Relaxed structures: MgCd7SSe7

In MgCd7SSe7, every Cd atom was replaced by Zn or Hg. Each began in the structure of MgCd7SSe7, and the atoms and the lattice relaxed within its symmetry.

MgCd7SSe7 (P3m1), relaxed in PBEsol:
{"group": "P3m1", "cell": {"a": 4.269, "c": 27.817}, "sites": [["Cd", "1a", 0, 0, 0.3689], ["Cd", "1a", 0, 0, 0.6232], ["Cd", "1a", 0, 0, 0.8773], ["Cd", "1c", "2/3", "1/3", 0.0046], ["Cd", "1c", "2/3", "1/3", 0.2523], ["Cd", "1c", "2/3", "1/3", 0.4961], ["Cd", "1c", "2/3", "1/3", 0.7503], ["Mg", "1a", 0, 0, 0.127], ["S", "1c", "2/3", "1/3", 0.3431], ["Se", "1a", 0, 0, 0.2197], ["Se", "1a", 0, 0, 0.4639], ["Se", "1a", 0, 0, 0.718], ["Se", "1a", 0, 0, 0.9721], ["Se", "1c", "2/3", "1/3", 0.0993], ["Se", "1c", "2/3", "1/3", 0.5909], ["Se", "1c", "2/3", "1/3", 0.845]]}

MgCd7SSe7 (P3m1), relaxed in r2SCAN+rVV10:
{"group": "P3m1", "cell": {"a": 4.28, "c": 27.91}, "sites": [["Cd", "1a", 0, 0, 0.3688], ["Cd", "1a", 0, 0, 0.6232], ["Cd", "1a", 0, 0, 0.8775], ["Cd", "1c", "2/3", "1/3", 0.005], ["Cd", "1c", "2/3", "1/3", 0.252], ["Cd", "1c", "2/3", "1/3", 0.4961], ["Cd", "1c", "2/3", "1/3", 0.7504], ["Mg", "1a", 0, 0, 0.127], ["S", "1c", "2/3", "1/3", 0.3428], ["Se", "1a", 0, 0, 0.2191], ["Se", "1a", 0, 0, 0.4637], ["Se", "1a", 0, 0, 0.718], ["Se", "1a", 0, 0, 0.9723], ["Se", "1c", "2/3", "1/3", 0.0998], ["Se", "1c", "2/3", "1/3", 0.5908], ["Se", "1c", "2/3", "1/3", 0.8451]]}

MgZn7SSe7 (P3m1), relaxed in PBEsol:
{"group": "P3m1", "cell": {"a": 3.975, "c": 26.196}, "sites": [["Mg", "1a", 0, 0, 0.1286], ["S", "1c", "2/3", "1/3", 0.3481], ["Se", "1a", 0, 0, 0.227], ["Se", "1a", 0, 0, 0.4673], ["Se", "1a", 0, 0, 0.7167], ["Se", "1a", 0, 0, 0.9662], ["Se", "1c", "2/3", "1/3", 0.0905], ["Se", "1c", "2/3", "1/3", 0.592], ["Se", "1c", "2/3", "1/3", 0.8414], ["Zn", "1a", 0, 0, 0.3737], ["Zn", "1a", 0, 0, 0.6235], ["Zn", "1a", 0, 0, 0.8729], ["Zn", "1c", "2/3", "1/3", 0.2594], ["Zn", "1c", "2/3", "1/3", 0.4987], ["Zn", "1c", "2/3", "1/3", 0.7482], ["Zn", "1c", "2/3", "1/3", 0.9976]]}

MgZn7SSe7 (P3m1), relaxed in r2SCAN+rVV10:
{"group": "P3m1", "cell": {"a": 3.979, "c": 26.22}, "sites": [["Mg", "1a", 0, 0, 0.1284], ["S", "1c", "2/3", "1/3", 0.3477], ["Se", "1a", 0, 0, 0.2264], ["Se", "1a", 0, 0, 0.4672], ["Se", "1a", 0, 0, 0.7168], ["Se", "1a", 0, 0, 0.9664], ["Se", "1c", "2/3", "1/3", 0.091], ["Se", "1c", "2/3", "1/3", 0.592], ["Se", "1c", "2/3", "1/3", 0.8416], ["Zn", "1a", 0, 0, 0.3736], ["Zn", "1a", 0, 0, 0.6235], ["Zn", "1a", 0, 0, 0.8732], ["Zn", "1c", "2/3", "1/3", 0.2589], ["Zn", "1c", "2/3", "1/3", 0.4987], ["Zn", "1c", "2/3", "1/3", 0.7483], ["Zn", "1c", "2/3", "1/3", 0.9979]]}

MgHg7SSe7 (P3m1), relaxed in r2SCAN+rVV10:
{"group": "P3m1", "cell": {"a": 4.304, "c": 28.146}, "sites": [["Hg", "1a", 0, 0, 0.368], ["Hg", "1a", 0, 0, 0.6234], ["Hg", "1a", 0, 0, 0.8782], ["Hg", "1c", "2/3", "1/3", 0.0061], ["Hg", "1c", "2/3", "1/3", 0.2514], ["Hg", "1c", "2/3", "1/3", 0.4959], ["Hg", "1c", "2/3", "1/3", 0.7508], ["Mg", "1a", 0, 0, 0.1266], ["S", "1c", "2/3", "1/3", 0.3423], ["Se", "1a", 0, 0, 0.2183], ["Se", "1a", 0, 0, 0.4633], ["Se", "1a", 0, 0, 0.7179], ["Se", "1a", 0, 0, 0.9727], ["Se", "1c", "2/3", "1/3", 0.1009], ["Se", "1c", "2/3", "1/3", 0.5906], ["Se", "1c", "2/3", "1/3", 0.8453]]}

MgHg7SSe7 (P3m1), held on the lattice of MgCd7SSe7, relaxed in r2SCAN:
{"group": "P3m1", "cell": {"a": 4.303, "c": 28.038}, "sites": [["Hg", "1a", 0, 0, 0.3677], ["Hg", "1a", 0, 0, 0.6232], ["Hg", "1a", 0, 0, 0.8783], ["Hg", "1c", "2/3", "1/3", 0.0064], ["Hg", "1c", "2/3", "1/3", 0.251], ["Hg", "1c", "2/3", "1/3", 0.4956], ["Hg", "1c", "2/3", "1/3", 0.7508], ["Mg", "1a", 0, 0, 0.1265], ["S", "1c", "2/3", "1/3", 0.3421], ["Se", "1a", 0, 0, 0.2181], ["Se", "1a", 0, 0, 0.4632], ["Se", "1a", 0, 0, 0.7181], ["Se", "1a", 0, 0, 0.9731], ["Se", "1c", "2/3", "1/3", 0.1013], ["Se", "1c", "2/3", "1/3", 0.5906], ["Se", "1c", "2/3", "1/3", 0.8456]]}

MgHg7SSe7 (P3m1), held on the lattice of MgCd7SSe7, relaxed in PBEsol:
{"group": "P3m1", "cell": {"a": 4.269, "c": 27.816}, "sites": [["Hg", "1a", 0, 0, 0.3678], ["Hg", "1a", 0, 0, 0.6232], ["Hg", "1a", 0, 0, 0.8781], ["Hg", "1c", "2/3", "1/3", 0.006], ["Hg", "1c", "2/3", "1/3", 0.2514], ["Hg", "1c", "2/3", "1/3", 0.4957], ["Hg", "1c", "2/3", "1/3", 0.7507], ["Mg", "1a", 0, 0, 0.1266], ["S", "1c", "2/3", "1/3", 0.3425], ["Se", "1a", 0, 0, 0.2188], ["Se", "1a", 0, 0, 0.4633], ["Se", "1a", 0, 0, 0.718], ["Se", "1a", 0, 0, 0.9728], ["Se", "1c", "2/3", "1/3", 0.1008], ["Se", "1c", "2/3", "1/3", 0.5906], ["Se", "1c", "2/3", "1/3", 0.8454]]}

MgHg7SSe7 (P3m1), held on the lattice of MgCd7SSe7, relaxed in r2SCAN+rVV10:
{"group": "P3m1", "cell": {"a": 4.28, "c": 27.91}, "sites": [["Hg", "1a", 0, 0, 0.3677], ["Hg", "1a", 0, 0, 0.6233], ["Hg", "1a", 0, 0, 0.8783], ["Hg", "1c", "2/3", "1/3", 0.0063], ["Hg", "1c", "2/3", "1/3", 0.2513], ["Hg", "1c", "2/3", "1/3", 0.4957], ["Hg", "1c", "2/3", "1/3", 0.7508], ["Mg", "1a", 0, 0, 0.1265], ["S", "1c", "2/3", "1/3", 0.3424], ["Se", "1a", 0, 0, 0.2182], ["Se", "1a", 0, 0, 0.4632], ["Se", "1a", 0, 0, 0.718], ["Se", "1a", 0, 0, 0.9729], ["Se", "1c", "2/3", "1/3", 0.1012], ["Se", "1c", "2/3", "1/3", 0.5905], ["Se", "1c", "2/3", "1/3", 0.8454]]}
